Relaxed structures: TeAsCl

In TeAsCl, every As atom was replaced by P, Sb or Bi. Each began in the structure of TeAsCl, and the atoms and the lattice relaxed within its symmetry.

TeAsCl (P3m1), relaxed in LDA (GPAW):
{"group": "P3m1", "cell": {"a": 3.834, "c": 5.88}, "sites": [["As", "1a", 0, 0, 0.9835], ["Cl", "1c", "2/3", "1/3", 0.7092], ["Te", "1b", "1/3", "2/3", 0.2544]]}

TeAsCl (P3m1), relaxed in PBEsol+D3 (SIESTA):
{"group": "P3m1", "cell": {"a": 3.877, "c": 5.809}, "sites": [["As", "1a", 0, 0, 0.9818], ["Cl", "1c", "2/3", "1/3", 0.7028], ["Te", "1b", "1/3", "2/3", 0.2625]]}

TePCl (P3m1), relaxed in rev-vdW-DF2 (VASP):
{"group": "P3m1", "cell": {"a": 3.783, "c": 5.967}, "sites": [["Cl", "1c", "2/3", "1/3", 0.7142], ["P", "1a", 0, 0, 0.987], ["Te", "1b", "1/3", "2/3", 0.246]]}

TePCl (P3m1), relaxed in r2SCAN+D3(BJ) (VASP):
{"group": "P3m1", "cell": {"a": 3.763, "c": 6.031}, "sites": [["Cl", "1c", "2/3", "1/3", 0.7199], ["P", "1a", 0, 0, 0.9874], ["Te", "1b", "1/3", "2/3", 0.2397]]}

TePCl (P3m1), relaxed in LDA (GPAW):
{"group": "P3m1", "cell": {"a": 3.711, "c": 5.825}, "sites": [["Cl", "1c", "2/3", "1/3", 0.7162], ["P", "1a", 0, 0, 0.9843], ["Te", "1b", "1/3", "2/3", 0.2466]]}

TePCl (P3m1), relaxed in PBEsol+D3 (SIESTA):
{"group": "P3m1", "cell": {"a": 3.746, "c": 5.825}, "sites": [["Cl", "1c", "2/3", "1/3", 0.7151], ["P", "1a", 0, 0, 0.9815], ["Te", "1b", "1/3", "2/3", 0.2505]]}

TeSbCl (P3m1), relaxed in HSE06+D3 (VASP):
{"group": "P3m1", "cell": {"a": 4.136, "c": 6.391}, "sites": [["Cl", "1c", "2/3", "1/3", 0.7221], ["Sb", "1a", 0, 0, 0.9789], ["Te", "1b", "1/3", "2/3", 0.2461]]}

TeSbCl (P3m1), relaxed in rev-vdW-DF2 (VASP):
{"group": "P3m1", "cell": {"a": 4.16, "c": 6.21}, "sites": [["Cl", "1c", "2/3", "1/3", 0.7069], ["Sb", "1a", 0, 0, 0.9797], ["Te", "1b", "1/3", "2/3", 0.2605]]}

TeSbCl (P3m1), relaxed in PBEsol+D3 (SIESTA) (doubtful: it relaxed to a cell whose proportions differ from the given one's by over 8%):
{"group": "P3m1", "cell": {"a": 4.132, "c": 5.864}, "sites": [["Cl", "1c", "2/3", "1/3", 0.6955], ["Sb", "1a", 0, 0, 0.9776], ["Te", "1b", "1/3", "2/3", 0.274]]}

TeBiCl (P3m1), relaxed in HSE06+D3 (VASP):
{"group": "P3m1", "cell": {"a": 4.25, "c": 6.452}, "sites": [["Bi", "1a", 0, 0, 0.9783], ["Cl", "1c", "2/3", "1/3", 0.7217], ["Te", "1b", "1/3", "2/3", 0.247]]}

TeBiCl (P3m1), relaxed in rev-vdW-DF2 (VASP):
{"group": "P3m1", "cell": {"a": 4.266, "c": 6.256}, "sites": [["Bi", "1a", 0, 0, 0.9788], ["Cl", "1c", "2/3", "1/3", 0.7071], ["Te", "1b", "1/3", "2/3", 0.2613]]}

TeBiCl (P3m1), relaxed in r2SCAN+D3(BJ) (VASP):
{"group": "P3m1", "cell": {"a": 4.256, "c": 6.318}, "sites": [["Bi", "1a", 0, 0, 0.9787], ["Cl", "1c", "2/3", "1/3", 0.7133], ["Te", "1b", "1/3", "2/3", 0.255]]}

TeBiCl (P3m1), relaxed in PBEsol+D3 (SIESTA) (doubtful: it relaxed to a cell whose proportions differ from the given one's by over 8%):
{"group": "P3m1", "cell": {"a": 4.245, "c": 5.839}, "sites": [["Bi", "1a", 0, 0, 0.9759], ["Cl", "1c", "2/3", "1/3", 0.6943], ["Te", "1b", "1/3", "2/3", 0.2769]]}

TePCl (P3m1), held on the lattice of TeAsCl, relaxed in HSE06+D3 (VASP):
{"group": "P3m1", "cell": {"a": 3.875, "c": 6.175}, "sites": [["Cl", "1c", "2/3", "1/3", 0.74], ["P", "1a", 0, 0, 0.9844], ["Te", "1b", "1/3", "2/3", 0.2227]]}

TePCl (P3m1), held on the lattice of TeAsCl, relaxed in rev-vdW-DF2 (VASP):
{"group": "P3m1", "cell": {"a": 3.911, "c": 6.058}, "sites": [["Cl", "1c", "2/3", "1/3", 0.7254], ["P", "1a", 0, 0, 0.986], ["Te", "1b", "1/3", "2/3", 0.2357]]}

TePCl (P3m1), held on the lattice of TeAsCl, relaxed in r2SCAN+D3(BJ) (VASP):
{"group": "P3m1", "cell": {"a": 3.888, "c": 6.112}, "sites": [["Cl", "1c", "2/3", "1/3", 0.7303], ["P", "1a", 0, 0, 0.9865], ["Te", "1b", "1/3", "2/3", 0.2303]]}

TePCl (P3m1), held on the lattice of TeAsCl, relaxed in PBEsol+D3 (SIESTA):
{"group": "P3m1", "cell": {"a": 3.877, "c": 5.809}, "sites": [["Cl", "1c", "2/3", "1/3", 0.7217], ["P", "1a", 0, 0, 0.9811], ["Te", "1b", "1/3", "2/3", 0.2443]]}
